Relaxed structures: Pd7Au

In Pd7Au, one Pd atom in 28 (next to 2 Au and 10 Pd) was replaced by Co, Zn or Pt. All runs used one cell of 32 atoms, in which the atoms and the lattice relaxed.

Pd7Au (Fm-3m), relaxed in r2SCAN+rVV10:
{"group": "Fm-3m", "cell": {"a": 7.837}, "sites": [["Au", "4b", 0, 0, 0.5], ["Pd", "4a", 0, 0, 0], ["Pd", "24d", 0, 0.25, 0.25]]}

Pd7Au (Fm-3m), relaxed in HSE06:
{"group": "Fm-3m", "cell": {"a": 7.874}, "sites": [["Au", "4b", 0, 0, 0.5], ["Pd", "4a", 0, 0, 0], ["Pd", "24d", 0, 0.25, 0.25]]}

Pd7Au (Fm-3m), relaxed in HSE12s:
{"group": "Fm-3m", "cell": {"a": 7.87}, "sites": [["Au", "4b", 0, 0, 0.5], ["Pd", "4a", 0, 0, 0], ["Pd", "24d", 0, 0.25, 0.25]]}

Co substituting for Pd (next to 2 Au and 10 Pd) in Pd7Au (Fm-3m), 1 in 28, spin-polarized, relaxed in r2SCAN:
{"group": "Cmmm", "cell": {"a": 11.113, "b": 11.118, "c": 7.868}, "sites": [["Au", "4g", 0.2481, 0, 0], ["Au", "4j", 0, 0.2493, 0.5], ["Co", "2a", 0, 0, 0], ["Pd", "2b", 0, 0.5, 0], ["Pd", "2c", 0, 0.5, 0.5], ["Pd", "2d", 0, 0, 0.5], ["Pd", "4e", 0.25, 0.25, 0], ["Pd", "4f", 0.25, 0.25, 0.5], ["Pd", "4h", 0.2488, 0, 0.5], ["Pd", "4i", 0, 0.2463, 0], ["Pd", "16r", 0.1232, 0.1231, 0.2466], ["Pd", "16r", 0.1254, 0.3743, 0.2492]]}

Co substituting for Pd (next to 2 Au and 10 Pd) in Pd7Au (Fm-3m), 1 in 28, spin-polarized, relaxed in PBEsol:
{"group": "Cmmm", "cell": {"a": 10.998, "b": 11.005, "c": 7.81}, "sites": [["Au", "4g", 0.2478, 0, 0], ["Au", "4j", 0, 0.2492, 0.5], ["Co", "2a", 0, 0, 0], ["Pd", "2b", 0, 0.5, 0], ["Pd", "2c", 0, 0.5, 0.5], ["Pd", "2d", 0, 0, 0.5], ["Pd", "4e", 0.25, 0.25, 0], ["Pd", "4f", 0.25, 0.25, 0.5], ["Pd", "4h", 0.2488, 0, 0.5], ["Pd", "4i", 0, 0.246, 0], ["Pd", "16r", 0.1231, 0.1231, 0.2464], ["Pd", "16r", 0.1255, 0.3743, 0.2492]]}

Co substituting for Pd (next to 2 Au and 10 Pd) in Pd7Au (Fm-3m), 1 in 28, spin-polarized, relaxed in r2SCAN+rVV10:
{"group": "Cmmm", "cell": {"a": 11.057, "b": 11.064, "c": 7.835}, "sites": [["Au", "4g", 0.248, 0, 0], ["Au", "4j", 0, 0.2493, 0.5], ["Co", "2a", 0, 0, 0], ["Pd", "2b", 0, 0.5, 0], ["Pd", "2c", 0, 0.5, 0.5], ["Pd", "2d", 0, 0, 0.5], ["Pd", "4e", 0.25, 0.25, 0], ["Pd", "4f", 0.25, 0.25, 0.5], ["Pd", "4h", 0.2489, 0, 0.5], ["Pd", "4i", 0, 0.2464, 0], ["Pd", "16r", 0.1233, 0.1232, 0.2467], ["Pd", "16r", 0.1254, 0.3743, 0.2492]]}

Co substituting for Pd (next to 2 Au and 10 Pd) in Pd7Au (Fm-3m), 1 in 28, spin-polarized, relaxed in HSE06:
{"group": "Cmmm", "cell": {"a": 11.13, "b": 11.182, "c": 7.845}, "sites": [["Au", "4h", 0.2489, 0.5, 0.5], ["Au", "4i", 0, 0.2498, 0], ["Co", "2b", 0, 0.5, 0], ["Pd", "2a", 0, 0, 0], ["Pd", "2c", 0, 0.5, 0.5], ["Pd", "2d", 0, 0, 0.5], ["Pd", "4e", 0.25, 0.25, 0], ["Pd", "4f", 0.25, 0.25, 0.5], ["Pd", "4g", 0.2456, 0.5, 0], ["Pd", "4j", 0, 0.2526, 0.5], ["Pd", "16r", 0.1223, 0.3765, 0.2467], ["Pd", "16r", 0.1266, 0.1253, 0.2498]]}

Co substituting for Pd (next to 2 Au and 10 Pd) in Pd7Au (Fm-3m), 1 in 28, spin-polarized, relaxed in HSE12s:
{"group": "Cmmm", "cell": {"a": 11.14, "b": 11.198, "c": 7.836}, "sites": [["Au", "4h", 0.2487, 0.5, 0.5], ["Au", "4i", 0, 0.2493, 0], ["Co", "2b", 0, 0.5, 0], ["Pd", "2a", 0, 0, 0], ["Pd", "2c", 0, 0.5, 0.5], ["Pd", "2d", 0, 0, 0.5], ["Pd", "4e", 0.25, 0.25, 0], ["Pd", "4f", 0.25, 0.25, 0.5], ["Pd", "4g", 0.2452, 0.5, 0], ["Pd", "4j", 0, 0.2535, 0.5], ["Pd", "16r", 0.1223, 0.3763, 0.2469], ["Pd", "16r", 0.1266, 0.1252, 0.2502]]}

Zn substituting for Pd (next to 2 Au and 10 Pd) in Pd7Au (Fm-3m), 1 in 28, relaxed in r2SCAN:
{"group": "Cmmm", "cell": {"a": 11.084, "b": 11.085, "c": 7.917}, "sites": [["Au", "4g", 0.2484, 0, 0], ["Au", "4j", 0, 0.2493, 0.5], ["Pd", "2b", 0, 0.5, 0], ["Pd", "2c", 0, 0.5, 0.5], ["Pd", "2d", 0, 0, 0.5], ["Pd", "4e", 0.25, 0.25, 0], ["Pd", "4f", 0.25, 0.25, 0.5], ["Pd", "4h", 0.2486, 0, 0.5], ["Pd", "4i", 0, 0.2466, 0], ["Pd", "16r", 0.1234, 0.1234, 0.2471], ["Pd", "16r", 0.1255, 0.3742, 0.2493], ["Zn", "2a", 0, 0, 0]]}

Zn substituting for Pd (next to 2 Au and 10 Pd) in Pd7Au (Fm-3m), 1 in 28, relaxed in PBEsol:
{"group": "Cmmm", "cell": {"a": 10.998, "b": 11.005, "c": 7.834}, "sites": [["Au", "4g", 0.2483, 0, 0], ["Au", "4j", 0, 0.2494, 0.5], ["Pd", "2b", 0, 0.5, 0], ["Pd", "2c", 0, 0.5, 0.5], ["Pd", "2d", 0, 0, 0.5], ["Pd", "4e", 0.25, 0.25, 0], ["Pd", "4f", 0.25, 0.25, 0.5], ["Pd", "4h", 0.249, 0, 0.5], ["Pd", "4i", 0, 0.2473, 0], ["Pd", "16r", 0.1237, 0.1237, 0.2477], ["Pd", "16r", 0.1254, 0.3744, 0.2493], ["Zn", "2a", 0, 0, 0]]}

Zn substituting for Pd (next to 2 Au and 10 Pd) in Pd7Au (Fm-3m), 1 in 28, relaxed in r2SCAN+rVV10:
{"group": "Cmmm", "cell": {"a": 11.037, "b": 11.039, "c": 7.872}, "sites": [["Au", "4g", 0.2483, 0, 0], ["Au", "4j", 0, 0.2493, 0.5], ["Pd", "2b", 0, 0.5, 0], ["Pd", "2c", 0, 0.5, 0.5], ["Pd", "2d", 0, 0, 0.5], ["Pd", "4e", 0.25, 0.25, 0], ["Pd", "4f", 0.25, 0.25, 0.5], ["Pd", "4h", 0.2487, 0, 0.5], ["Pd", "4i", 0, 0.2468, 0], ["Pd", "16r", 0.1235, 0.1234, 0.2473], ["Pd", "16r", 0.1254, 0.3743, 0.2493], ["Zn", "2a", 0, 0, 0]]}

Zn substituting for Pd (next to 2 Au and 10 Pd) in Pd7Au (Fm-3m), 1 in 28, relaxed in HSE06:
{"group": "Cmmm", "cell": {"a": 11.009, "b": 11.027, "c": 8.028}, "sites": [["Au", "4h", 0.2492, 0.5, 0.5], ["Au", "4i", 0, 0.2517, 0], ["Pd", "2a", 0, 0, 0], ["Pd", "2c", 0, 0.5, 0.5], ["Pd", "2d", 0, 0, 0.5], ["Pd", "4e", 0.25, 0.25, 0], ["Pd", "4f", 0.25, 0.25, 0.5], ["Pd", "4g", 0.2457, 0.5, 0], ["Pd", "4j", 0, 0.2526, 0.5], ["Pd", "16r", 0.123, 0.3771, 0.2468], ["Pd", "16r", 0.1265, 0.1259, 0.2484], ["Zn", "2b", 0, 0.5, 0]]}

Zn substituting for Pd (next to 2 Au and 10 Pd) in Pd7Au (Fm-3m), 1 in 28, relaxed in HSE12s:
{"group": "Cmmm", "cell": {"a": 10.97, "b": 10.999, "c": 8.069}, "sites": [["Au", "4h", 0.2493, 0.5, 0.5], ["Au", "4i", 0, 0.2518, 0], ["Pd", "2a", 0, 0, 0], ["Pd", "2c", 0, 0.5, 0.5], ["Pd", "2d", 0, 0, 0.5], ["Pd", "4e", 0.25, 0.25, 0], ["Pd", "4f", 0.25, 0.25, 0.5], ["Pd", "4g", 0.2452, 0.5, 0], ["Pd", "4j", 0, 0.2528, 0.5], ["Pd", "16r", 0.1227, 0.3773, 0.2467], ["Pd", "16r", 0.1268, 0.1261, 0.248], ["Zn", "2b", 0, 0.5, 0]]}

Pt substituting for Pd (next to 2 Au and 10 Pd) in Pd7Au (Fm-3m), 1 in 28, relaxed in r2SCAN:
{"group": "Cmmm", "cell": {"a": 11.138, "b": 11.157, "c": 7.859}, "sites": [["Au", "4h", 0.2498, 0.5, 0.5], ["Au", "4i", 0, 0.2488, 0], ["Pd", "2a", 0, 0, 0], ["Pd", "2c", 0, 0.5, 0.5], ["Pd", "2d", 0, 0, 0.5], ["Pd", "4e", 0.25, 0.25, 0], ["Pd", "4f", 0.25, 0.25, 0.5], ["Pd", "4g", 0.2496, 0.5, 0], ["Pd", "4j", 0, 0.25, 0.5], ["Pd", "16r", 0.1247, 0.3751, 0.2494], ["Pd", "16r", 0.1251, 0.1249, 0.2505], ["Pt", "2b", 0, 0.5, 0]]}

Pt substituting for Pd (next to 2 Au and 10 Pd) in Pd7Au (Fm-3m), 1 in 28, relaxed in PBEsol:
{"group": "Cmmm", "cell": {"a": 11.04, "b": 11.055, "c": 7.8}, "sites": [["Au", "4h", 0.2498, 0.5, 0.5], ["Au", "4i", 0, 0.2488, 0], ["Pd", "2a", 0, 0, 0], ["Pd", "2c", 0, 0.5, 0.5], ["Pd", "2d", 0, 0, 0.5], ["Pd", "4e", 0.25, 0.25, 0], ["Pd", "4f", 0.25, 0.25, 0.5], ["Pd", "4g", 0.2497, 0.5, 0], ["Pd", "4j", 0, 0.2499, 0.5], ["Pd", "16r", 0.1248, 0.375, 0.2495], ["Pd", "16r", 0.1251, 0.1249, 0.2504], ["Pt", "2b", 0, 0.5, 0]]}

Pt substituting for Pd (next to 2 Au and 10 Pd) in Pd7Au (Fm-3m), 1 in 28, relaxed in r2SCAN+rVV10:
{"group": "Cmmm", "cell": {"a": 11.085, "b": 11.101, "c": 7.827}, "sites": [["Au", "4h", 0.2498, 0.5, 0.5], ["Au", "4i", 0, 0.2488, 0], ["Pd", "2a", 0, 0, 0], ["Pd", "2c", 0, 0.5, 0.5], ["Pd", "2d", 0, 0, 0.5], ["Pd", "4e", 0.25, 0.25, 0], ["Pd", "4f", 0.25, 0.25, 0.5], ["Pd", "4g", 0.2497, 0.5, 0], ["Pd", "4j", 0, 0.25, 0.5], ["Pd", "16r", 0.1248, 0.375, 0.2495], ["Pd", "16r", 0.1251, 0.1249, 0.2504], ["Pt", "2b", 0, 0.5, 0]]}

Pt substituting for Pd (next to 2 Au and 10 Pd) in Pd7Au (Fm-3m), 1 in 28, relaxed in HSE06:
{"group": "Cmmm", "cell": {"a": 11.114, "b": 11.152, "c": 7.879}, "sites": [["Au", "4h", 0.2496, 0.5, 0.5], ["Au", "4i", 0, 0.2487, 0], ["Pd", "2a", 0, 0, 0], ["Pd", "2c", 0, 0.5, 0.5], ["Pd", "2d", 0, 0, 0.5], ["Pd", "4e", 0.25, 0.25, 0], ["Pd", "4f", 0.25, 0.25, 0.5], ["Pd", "4g", 0.2492, 0.5, 0], ["Pd", "4j", 0, 0.2502, 0.5], ["Pd", "16r", 0.1245, 0.3752, 0.2491], ["Pd", "16r", 0.1251, 0.1249, 0.2506], ["Pt", "2b", 0, 0.5, 0]]}

Pt substituting for Pd (next to 2 Au and 10 Pd) in Pd7Au (Fm-3m), 1 in 28, relaxed in HSE12s:
{"group": "Cmmm", "cell": {"a": 11.116, "b": 11.159, "c": 7.859}, "sites": [["Au", "4h", 0.2496, 0.5, 0.5], ["Au", "4i", 0, 0.2487, 0], ["Pd", "2a", 0, 0, 0], ["Pd", "2c", 0, 0.5, 0.5], ["Pd", "2d", 0, 0, 0.5], ["Pd", "4e", 0.25, 0.25, 0], ["Pd", "4f", 0.25, 0.25, 0.5], ["Pd", "4g", 0.249, 0.5, 0], ["Pd", "4j", 0, 0.2501, 0.5], ["Pd", "16r", 0.1245, 0.3752, 0.2492], ["Pd", "16r", 0.1251, 0.1249, 0.2506], ["Pt", "2b", 0, 0.5, 0]]}
